Computed properties of Ba2SrCa7Zn2 (I4mm)

Ba2SrCa7Zn2 was modelled from BaCa4Mg (P4/mmm) by replacing 12.5% of the Ca by Sr in an ordered pattern, then replacing Mg by Zn.

The geometry is from r2SCAN (our DFT code, 500 eV cutoff) under symmetry constraints. Values from the hybrid HSE06 (our DFT code) and PBEsol (our DFT code) follow a separate relaxation.

Computing times, on virtual CPUs of a shared AMD EPYC server
Method | k-points | One run
r2SCAN (our DFT code) | 5×5×5 | 3.6 min on 1 CPU
PBEsol (our DFT code) | 5×5×5 | 81 s on 1 CPU
HSE06 (our DFT code) | 5×5×5 | 2 min on 16 CPUs
One run is the wall time to compute the 12-atom cell from scratch, at fixed geometry with those k-points, plus any analysis of its bands, orbitals and charges, which differs between methods.

HSE06 tends to make a metal's bands too wide and its moments too large, so a GGA is often nearer to measurement. The density of states is a broadened average over interpolated bands, and can be 20% or more from the value at the Fermi level itself.

The crystal is tetragonal (I4mm). Its primitive cell in POSCAR format:
Ba2SrCa7Zn2
1.0
-3.8976 3.8976 0
-3.8976 -3.8976 0
3.8976 0 16.0413
Zn Sr Ca Ba
2 1 7 2
Direct
0.2541 0.7541 0.5082
0.7541 0.2541 0.5082
0.1952 0.1952 0.3905
0.6975 0.6975 0.395
0.3058 0.3058 0.6116
0.8052 0.8052 0.6105
0.1015 0.6015 0.203
0.6015 0.1015 0.203
0.3946 0.8946 0.7892
0.8946 0.3946 0.7892
0.9979 0.9979 0.9958
0.498 0.498 0.996

Property | Method and value
Formation energy (eV/atom) | r2SCAN gives −0.037, HSE06 gives −0.026, PBEsol gives −0.034
Volume per atom (Å³) | r2SCAN gives 40.62, HSE06 gives 41.77, PBEsol gives 37.95
Bulk modulus (GPa) | PBEsol gives 18
Density of states within 0.4 eV of E_F (states/eV per atom) | r2SCAN gives 1.09, HSE06 gives 0.90, PBEsol gives 1.18
Shear modulus (GPa) | PBEsol gives 10
Debye temperature from elasticity (K) | PBEsol gives 187

It has no band gap in r2SCAN. It has none in HSE06 either. Local-orbital BLYP in the program SIESTA has no result, as it relaxes the parent to another structure.

At 0 K, r2SCAN finds no imaginary vibration at the zone centre.